Relaxed structures: In6NP5

In In6NP5, every In atom was replaced by B, Al or Ga. Each began in the structure of In6NP5, and the atoms and the lattice relaxed within its symmetry.

In6NP5 (Pmm2), relaxed in PBEsol (our DFT code):
{"group": "Pmm2", "cell": {"a": 4.045, "b": 12.243, "c": 5.687}, "sites": [["In", "1a", 0, 0, 0.9375], ["In", "1d", 0.5, 0.5, 0.517], ["In", "2g", 0, 0.328, 0.0146], ["In", "2h", 0.5, 0.1434, 0.5137], ["N", "1c", 0.5, 0, 0.7435], ["P", "1b", 0, 0.5, 0.2552], ["P", "2g", 0, 0.1523, 0.2452], ["P", "2h", 0.5, 0.3225, 0.7499]]}

In6NP5 (Pmm2), relaxed in r2SCAN+D3(BJ)-ATM (our DFT code):
{"group": "Pmm2", "cell": {"a": 4.053, "b": 12.255, "c": 5.687}, "sites": [["In", "1a", 0, 0, 0.9386], ["In", "1d", 0.5, 0.5, 0.5161], ["In", "2g", 0, 0.3282, 0.014], ["In", "2h", 0.5, 0.1436, 0.5138], ["N", "1c", 0.5, 0, 0.7437], ["P", "1b", 0, 0.5, 0.2551], ["P", "2g", 0, 0.1526, 0.2454], ["P", "2h", 0.5, 0.3227, 0.75]]}

In6NP5 (Pmm2), relaxed in LDA (CP2K):
{"group": "Pmm2", "cell": {"a": 4.018, "b": 12.168, "c": 5.653}, "sites": [["In", "1a", 0, 0, 0.9379], ["In", "1d", 0.5, 0.5, 0.517], ["In", "2g", 0, 0.3281, 0.0146], ["In", "2h", 0.5, 0.1436, 0.5135], ["N", "1c", 0.5, 0, 0.7439], ["P", "1b", 0, 0.5, 0.2552], ["P", "2g", 0, 0.1524, 0.2451], ["P", "2h", 0.5, 0.3226, 0.7499]]}

B6NP5 (Pmm2), unstable to distortion according to a learned potential, relaxed in r2SCAN+D3(BJ)-ATM (our DFT code):
{"group": "Pmm2", "cell": {"a": 3.114, "b": 9.335, "c": 4.374}, "sites": [["B", "1a", 0, 0, 0.9445], ["B", "1d", 0.5, 0.5, 0.5091], ["B", "2g", 0, 0.3292, 0.0121], ["B", "2h", 0.5, 0.1397, 0.5174], ["N", "1c", 0.5, 0, 0.7308], ["P", "1b", 0, 0.5, 0.2556], ["P", "2g", 0, 0.1545, 0.246], ["P", "2h", 0.5, 0.324, 0.7545]]}

B6NP5 (Pmm2), unstable to distortion according to a learned potential, relaxed in LDA (CP2K):
{"group": "Pmm2", "cell": {"a": 3.085, "b": 9.266, "c": 4.342}, "sites": [["B", "1a", 0, 0, 0.9412], ["B", "1d", 0.5, 0.5, 0.5098], ["B", "2g", 0, 0.329, 0.0125], ["B", "2h", 0.5, 0.1396, 0.518], ["N", "1c", 0.5, 0, 0.7322], ["P", "1b", 0, 0.5, 0.2556], ["P", "2g", 0, 0.154, 0.2459], ["P", "2h", 0.5, 0.3238, 0.7543]]}

Al6NP5 (Pmm2), relaxed in PBEsol (our DFT code):
{"group": "Pmm2", "cell": {"a": 3.731, "b": 11.352, "c": 5.217}, "sites": [["Al", "1a", 0, 0, 0.9281], ["Al", "1d", 0.5, 0.5, 0.518], ["Al", "2g", 0, 0.3264, 0.016], ["Al", "2h", 0.5, 0.1368, 0.5201], ["N", "1c", 0.5, 0, 0.7394], ["P", "1b", 0, 0.5, 0.2542], ["P", "2g", 0, 0.1495, 0.2458], ["P", "2h", 0.5, 0.3197, 0.7482]]}

Al6NP5 (Pmm2), relaxed in r2SCAN+D3(BJ)-ATM (our DFT code):
{"group": "Pmm2", "cell": {"a": 3.726, "b": 11.318, "c": 5.215}, "sites": [["Al", "1a", 0, 0, 0.9308], ["Al", "1d", 0.5, 0.5, 0.5165], ["Al", "2g", 0, 0.3267, 0.0151], ["Al", "2h", 0.5, 0.1373, 0.5202], ["N", "1c", 0.5, 0, 0.7383], ["P", "1b", 0, 0.5, 0.254], ["P", "2g", 0, 0.1502, 0.2462], ["P", "2h", 0.5, 0.3202, 0.7486]]}

Al6NP5 (Pmm2), relaxed in LDA (CP2K):
{"group": "Pmm2", "cell": {"a": 3.704, "b": 11.256, "c": 5.181}, "sites": [["Al", "1a", 0, 0, 0.9293], ["Al", "1d", 0.5, 0.5, 0.5172], ["Al", "2g", 0, 0.3266, 0.0156], ["Al", "2h", 0.5, 0.1369, 0.5198], ["N", "1c", 0.5, 0, 0.7387], ["P", "1b", 0, 0.5, 0.2544], ["P", "2g", 0, 0.15, 0.2461], ["P", "2h", 0.5, 0.3199, 0.7487]]}

Ga6NP5 (Pmm2), relaxed in PBEsol (our DFT code):
{"group": "Pmm2", "cell": {"a": 3.742, "b": 11.287, "c": 5.239}, "sites": [["Ga", "1a", 0, 0, 0.9396], ["Ga", "1d", 0.5, 0.5, 0.5137], ["Ga", "2g", 0, 0.3283, 0.0129], ["Ga", "2h", 0.5, 0.141, 0.5156], ["N", "1c", 0.5, 0, 0.7411], ["P", "1b", 0, 0.5, 0.2548], ["P", "2g", 0, 0.153, 0.2464], ["P", "2h", 0.5, 0.3222, 0.7505]]}

Ga6NP5 (Pmm2), relaxed in r2SCAN+D3(BJ)-ATM (our DFT code):
{"group": "Pmm2", "cell": {"a": 3.738, "b": 11.27, "c": 5.235}, "sites": [["Ga", "1a", 0, 0, 0.9408], ["Ga", "1d", 0.5, 0.5, 0.5131], ["Ga", "2g", 0, 0.3284, 0.0126], ["Ga", "2h", 0.5, 0.1413, 0.5157], ["N", "1c", 0.5, 0, 0.7407], ["P", "1b", 0, 0.5, 0.2547], ["P", "2g", 0, 0.1532, 0.2464], ["P", "2h", 0.5, 0.3225, 0.7508]]}

Ga6NP5 (Pmm2), relaxed in LDA (CP2K):
{"group": "Pmm2", "cell": {"a": 3.718, "b": 11.214, "c": 5.207}, "sites": [["Ga", "1a", 0, 0, 0.9402], ["Ga", "1d", 0.5, 0.5, 0.5135], ["Ga", "2g", 0, 0.3283, 0.0128], ["Ga", "2h", 0.5, 0.1414, 0.5153], ["N", "1c", 0.5, 0, 0.7413], ["P", "1b", 0, 0.5, 0.2548], ["P", "2g", 0, 0.1531, 0.2463], ["P", "2h", 0.5, 0.3224, 0.7507]]}
